Relaxed structures: AgHg2InSe4

One point defect at a time was put into AgHg2InSe4: In vacancy; Se interstitial; H interstitial. The perfect cell has 32 atoms. Its lattice was held, and the atoms relaxed.

AgHg2InSe4 (I-42m), relaxed in PBEsol:
{"group": "I-42m", "cell": {"a": 6.096, "c": 12.078}, "sites": [["Ag", "2a", 0, 0, 0], ["Hg", "4d", 0, 0.5, 0.25], ["In", "2b", 0, 0, 0.5], ["Se", "8i", 0.2493, 0.2493, 0.1212]]}

A neutral In vacancy in AgHg2InSe4 (I-42m), 32-atom cell, relaxed in PBEsol:
{"group": "I-4m2", "cell": {"a": 8.622, "c": 24.155}, "sites": [["Ag", "4e", 0, 0, 0.2513], ["Ag", "4f", 0, 0.5, 0.5061], ["Hg", "16j", 0.2327, 0.253, 0.6204], ["In", "2a", 0, 0, 0], ["In", "2c", 0, 0.5, 0.25], ["In", "2d", 0, 0.5, 0.75], ["Se", "8i", 0, 0.2327, 0.553], ["Se", "8i", 0, 0.2476, 0.8117], ["Se", "8i", 0, 0.2495, 0.3125], ["Se", "8i", 0, 0.2533, 0.0606]]}

A neutral In vacancy in AgHg2InSe4 (I-42m), 32-atom cell, relaxed in r2SCAN:
{"group": "I-4m2", "cell": {"a": 8.721, "c": 24.246}, "sites": [["Ag", "4e", 0, 0, 0.2519], ["Ag", "4f", 0, 0.5, 0.5058], ["Hg", "16j", 0.2326, 0.2532, 0.6206], ["In", "2a", 0, 0, 0], ["In", "2c", 0, 0.5, 0.25], ["In", "2d", 0, 0.5, 0.75], ["Se", "8i", 0, 0.2338, 0.5541], ["Se", "8i", 0, 0.2494, 0.061], ["Se", "8i", 0, 0.2504, 0.8112], ["Se", "8i", 0, 0.2532, 0.3125]]}

A neutral Se interstitial in AgHg2InSe4 (I-42m), 32-atom cell, relaxed in PBEsol:
33
Lattice="6.0964 -6.0964 0 -6.0964 -6.0964 0 0 -6.0964 -12.0776" pbc="T T T"
Ag 0.254 -12.26 -12.003
In 2.921 -15.166 -11.783
Se 1.517 -10.495 -10.612
Se -1.463 -7.485 -10.646
Se -1.439 -13.724 -10.548
Se -4.882 -10.553 -10.482
Hg -3.154 -12.151 -9.332
Hg 3.101 -12.035 -9.173
Hg -0.025 -8.993 -8.988
Hg -0.156 -15.217 -8.687
Se -1.701 -10.556 -7.721
Se 1.529 -13.548 -7.57
Se 1.618 -7.557 -7.541
Se 4.415 -10.691 -7.293
In -0.171 -12.044 -6.283
Ag -3.172 -9.1 -6.113
In 0.064 -6.097 -6.055
Ag 2.916 -9.047 -5.831
Se -1.269 -7.92 -4.715
Se 4.729 -7.598 -4.699
Se 1.258 -10.628 -4.625
Se 1.454 -4.467 -4.59
Hg -3.12 -6.347 -3.992
Hg 3.159 -6.011 -3.427
Se -2.04 -4.03 -2.78
Hg 0.064 -9.1 -2.588
Hg 0.202 -2.864 -2.636
Se -4.265 -7.385 -1.566
Se -1.612 -10.731 -1.49
Se 1.752 -7.517 -1.481
Se -2.019 -5.103 -0.657
Ag -5.994 -6.07 -0.147
In -2.977 -9.067 -0.003

A neutral H interstitial in AgHg2InSe4 (I-42m), 32-atom cell, relaxed in PBEsol:
33
Lattice="6.0964 -6.0964 0 -6.0964 -6.0964 0 0 -6.0964 -12.0776" pbc="T T T"
In -3.017 -15.19 -12.048
In 2.996 -15.182 -12.032
Se -1.479 -13.649 -10.65
Se -4.648 -10.624 -10.624
Se 1.514 -10.623 -10.641
Se -1.495 -7.6 -10.648
Hg -3.079 -12.167 -9.162
Hg 3.028 -12.207 -9.142
Hg 0.026 -9.098 -9.052
Hg -0.07 -15.215 -9.041
Se -1.62 -10.576 -7.588
Se 1.494 -13.676 -7.541
Se 4.541 -10.698 -7.54
Se 1.573 -7.587 -7.523
In 0.012 -12.021 -6.217
Ag 3.008 -9.232 -6.093
Ag -3.088 -9.07 -6.061
In 0.007 -6.083 -6.087
Se 4.398 -7.402 -4.788
Se 1.466 -10.636 -4.584
Se -1.455 -7.671 -4.632
Se 1.471 -4.489 -4.611
H 5.433 -8.039 -3.906
Hg -3.177 -6.289 -3.268
Hg 2.981 -5.935 -2.969
Hg 0.015 -9.104 -2.941
Hg 0.173 -3.62 -2.484
Se -4.608 -7.668 -1.492
Se 1.524 -7.541 -1.463
Se -1.507 -10.643 -1.439
Se -1.861 -4.748 -1.443
Ag -0.019 -5.968 -0.074
Ag -6.064 -6.102 -0.033

A neutral H interstitial in AgHg2InSe4 (I-42m), 32-atom cell, relaxed in r2SCAN:
33
Lattice="6.1665 -6.1665 0 -6.1665 -6.1665 0 0 -6.1665 -12.1232" pbc="T T T"
In -2.991 -15.408 -12.066
In 3.006 -15.44 -12.096
Se -1.459 -13.872 -10.654
Se -4.772 -10.722 -10.667
Se 1.522 -10.7 -10.68
Se -1.509 -7.774 -10.742
Hg 3.072 -12.372 -9.301
Hg -3.116 -12.28 -9.323
Hg 0.048 -9.137 -9.007
Hg -0.056 -15.381 -8.907
Se -1.634 -10.718 -7.664
Se 4.601 -10.924 -7.571
Se 1.562 -13.787 -7.541
Se 1.671 -7.642 -7.542
In -0.032 -12.18 -6.273
Ag 2.986 -9.493 -6.106
In 0.053 -6.194 -6.107
Ag -3.207 -9.343 -6.029
Se 4.42 -7.496 -4.835
Se -1.41 -7.865 -4.701
Se 1.28 -10.728 -4.56
Se 1.215 -4.457 -4.548
H 5.444 -7.941 -3.871
Hg -3.135 -6.24 -3.698
Hg 3.001 -5.758 -3.177
Hg -0.053 -9.046 -2.686
Hg 0.091 -3.485 -2.016
Se -4.418 -7.764 -1.598
Se 1.719 -7.578 -1.501
Se -1.935 -4.89 -1.485
Se -1.515 -10.836 -1.426
Ag -6.014 -6.315 -0.095
Ag 0.018 -6.107 -0.089
